Cr4Mo3WN8 (P-3m1)

This crystal was derived from CrMoN2 (P-3m1; itself made from MoN by substitution) by replacing 25% of the Mo by W in an ordered pattern.

Method
The geometry is from PBEsol (Quantum ESPRESSO, 50 Ry cutoff) under symmetry constraints. Values from the machine-learned potential PET-OMat-S and r2SCAN (our DFT code) follow a separate relaxation.

Computing times, on virtual CPUs of a shared Intel Xeon (Granite Rapids) server
Method | k-points | One run
PBEsol (Quantum ESPRESSO) | 6×7×7 | 2.3 min on 8 CPUs
r2SCAN (our DFT code) | 6×7×7 | not given
PET-OMat-S | n/a | under 1 s on 1 CPU
One run is the wall time to compute the 16-atom cell from scratch, at fixed geometry with those k-points, plus any analysis of its bands, orbitals and charges, which differs between methods.

A machine-learned potential finds that this structure, once disturbed, distorts and gains at least 10 meV per atom. The properties listed below are for a state without spin. A further run found that under PBEsol a magnetic state lies lower, so the missing moment comes from the set-up and isn't that functional's prediction. The density of states is a broadened average over interpolated bands, and can be 20% or more from the value at the Fermi level itself.

Structure
The crystal is trigonal (P-3m1). Its primitive cell in fractional coordinates:
a, b, c = 5.358, 5.533, 5.533 Å; α, β, γ = 120°, 90°, 90°
N 0.7319 0.6679 0.8339
N 0.7308 0.6667 0.3333
N 0.7319 0.1661 0.8339
N 0.7319 0.1661 0.3321
N 0.2681 0.8339 0.1661
N 0.2681 0.8339 0.6679
N 0.2681 0.3321 0.1661
N 0.2692 0.3333 0.6667
Cr 0.5 0 0
Cr 0.5 0 0.5
Cr 0.5 0.5 0
Cr 0.5 0.5 0.5
W 0 0 0
Mo 0 0 0.5
Mo 0 0.5 0
Mo 0 0.5 0.5

Properties
Property | PBEsol | PET-OMat-S | r2SCAN
Formation energy (eV/atom) | −0.635 | −0.490 | −0.450
Volume per atom (Å³) | 8.88 | 9.28 | 9.04
Bulk modulus (GPa) | n/a | 270 | n/a
Density of states within 0.4 eV of E_F (states/eV per atom) | 0.64 | n/a | 0.63

It has no band gap in PBEsol, and the states at the Fermi level are mainly Cr d and Mo d. Local-orbital PBEsol in the program SIESTA disagrees on the formation energy, giving −0.834 eV/atom.

Stability
At 0 K, PET-OMat-S finds it unstable, with imaginary vibration at the zone centre (down to 166i cm⁻¹).